Computed properties of Nb2MoPt (P4/mmm)

Nb2MoPt was modelled from Nb2MoCu (P4/mmm) by replacing Cu by Pt.

Structure relaxed by r2SCAN in our DFT code. Relaxed separately: PBEsol (our DFT code).

Computing times, on virtual CPUs of a shared AMD EPYC server
Method | k-points | One run
r2SCAN (our DFT code) | 12×12×7 | 37 s on 1 CPU
PBEsol (our DFT code) | 12×12×7 | 27 s on 1 CPU
SCAN (VASP) | 12×12×7 | not given
r2SCAN-L (VASP) | 12×12×7 | not given
HSE06 (our DFT code) | 10×10×6 | 38 s on 4 CPUs
M06-SX (VASP) | 10×10×6 | not given
One run is the wall time to compute the 4-atom cell from scratch, at fixed geometry with those k-points, plus any analysis of its bands, orbitals and charges, which differs between methods. M06-SX (VASP) takes its exact exchange from every second k-point along each axis.

A machine-learned potential finds that this structure, once disturbed, distorts and gains at least 12 meV per atom. The plasma energy is the unscreened one, from the bands' slopes on the Fermi surface, which was sampled on a fine grid of its own, and not on the k-mesh. It is not the plasmon's energy, which is shifted by transitions between bands. Among metals that have been measured, Drude fits to optical data mostly come within 10% of such values for simple and noble metals. They are up to about 40% lower for transition metals and their compounds, and lower still for strongly correlated ones. The mean over directions is a root mean square. Spin-orbit coupling can matter with Pt: in tests on metals with 5d elements, it lowered the plasma energy by 5% typically and 17% at most. The product ρλ of resistivity and mean free path follows from the Fermi surface alone, which was sampled on a fine grid of its own, and not on the k-mesh. It assumes one mean free path λ for all electrons, and gives neither ρ nor λ by itself. The smaller it is, the less resistivity a thin film's or wire's surfaces add. As a guide to real films it is rough: among metals that have been measured, fits to resistivity against thickness match it for some, and are larger for most, at times tenfold. The mean over directions is a harmonic one. Spin-orbit coupling can matter with Pt: in tests on W and Pt, it raised ρλ by 10 to 25%.

data_Nb2MoPt
_symmetry_space_group_name_H-M 'P4/mmm'
_symmetry_Int_Tables_number 123
_cell_length_a 3.275
_cell_length_b 3.275
_cell_length_c 6.232
_cell_angle_alpha 90
_cell_angle_beta 90
_cell_angle_gamma 90
loop_
_atom_site_label
_atom_site_fract_x
_atom_site_fract_y
_atom_site_fract_z
Pt1 0.5 0.5 0.5
Nb1 0 0 0.2406
Mo1 0.5 0.5 0

Property | r2SCAN | PBEsol
Formation energy (eV/atom) | −0.346 | −0.309
Volume per atom (Å³) | 16.71 | 16.35
Drude plasma energy (mean over directions), in eV | 5.39 | 5.43
Resistivity times mean free path, ρλ (mean over directions), in 10⁻¹⁶ Ω m² | 7.97 | 7.66

It has no band gap in r2SCAN. It has none in HSE06 or M06-SX either.

At 0 K, PBEsol finds no imaginary vibration at the zone centre, though the machine-learned potential MACE-MPA-0 finds it unstable, with imaginary vibration in a supercell of 16 atoms (down to 81i cm⁻¹).